In2GaAl2P5 (Cm)

The starting structure is that of AlP (F-43m), with 2/5 of the Al replaced by In and 1/5 of the Al replaced by Ga in one ordered arrangement.

The geometry is from PBE (VASP, 450 eV cutoff) under symmetry constraints. Single-point runs followed with the hybrid HSE06@PBE (GPAW). Values from the machine-learned potential PET-OMAD-S follow a separate relaxation.

Computing times, on virtual CPUs of a shared server
Method | k-points | One run
PBE (VASP) | 7×7×7 | not given
HSE06@PBE (GPAW) | 4×4×4 | 17 min on 4 CPUs
PET-OMAD-S | n/a | under 1 s on 1 CPU
One run is the wall time to compute the 10-atom cell from scratch, at fixed geometry with those k-points, plus any analysis of its bands, orbitals and charges, which differs between methods.

The formation energy's elemental references include orthorhombic P.

Band gap (eV): PBE gives 1.46, HSE06@PBE gives 2.21
Formation energy (eV/atom): PBE gives −0.414, PET-OMAD-S gives −0.377
Volume per atom (Å³): PBE gives 22.91, PET-OMAD-S gives 22.22
Bulk modulus (GPa): PBE gives 71, PET-OMAD-S gives 74
Harmonic-mean electron mass (m_e): PBE gives 0.122
Harmonic-mean hole mass (m_e): PBE gives 0.25

In PBE the gap is direct; the valence edge is mainly P p; the conduction edge is mainly P s and In s.

At 0 K, PBE finds no imaginary vibration at the zone centre.

The crystal is monoclinic (Cm). Its primitive cell in POSCAR format:
In2GaAl2P5
1.0
0 -4.015 0
-6.6519 2.0075 -0.0052
-1.8208 2.0075 -8.58
Al P Ga In
2 5 1 2
Direct
0.6013 0.8026 0.4001
0.3935 0.1988 0.5883
0.6136 0.0603 0.1669
0.1979 0.8595 0.5363
0.7994 0.6332 0.9655
0.4056 0.4585 0.3528
0.9832 0.2371 0.7292
0.8071 0.402 0.2121
0.0031 0.0037 0.0025
0.1952 0.5942 0.7962

Al has 4 P at 2.38 to 2.41 Å; In has 4 P at 2.54 to 2.58 Å; Ga has 4 P at 2.38 to 2.43 Å.